Crystal record: Hf2PbSi (Pmn21)

This crystal was modelled from Zr2PbSi (Pmn21; itself made from TiSi by substitution) by replacing Zr by Hf.

The geometry is from PBE (VASP, 450 eV cutoff) under symmetry constraints. Values from the machine-learned potential PET-OMat-S follow a separate relaxation.

Computing times, on virtual CPUs of a shared server
Method | k-points | One run
PBE (VASP) | 9×5×6 | 4.4 min on 2 CPUs
PET-OMat-S | n/a | under 1 s on 1 CPU
One run is the wall time to compute the 8-atom cell from scratch, at fixed geometry with those k-points, plus any analysis of its bands, orbitals and charges, which differs between methods.

The crystal is orthorhombic (Pmn21). Its primitive cell in extended XYZ format, in Å:
8
Lattice="3.9539 0 0 0 7.4828 0 0 0 5.701" pbc="T T T"
Si 1.977 2.404 1.001
Si 0 5.079 3.852
Hf 0 0.861 2.015
Hf 1.977 3.31 3.571
Hf 1.977 6.622 4.866
Hf 0 4.173 0.721
Pb 0 1.39 4.814
Pb 1.977 6.093 1.964

Property | PBE | PET-OMat-S
Formation energy (eV/atom) | −0.183 | −0.182
Volume per atom (Å³) | 21.08 | 21.13

It has no band gap in PBE.

At 0 K, PET-OMat-S finds almost no stiffness against one strain.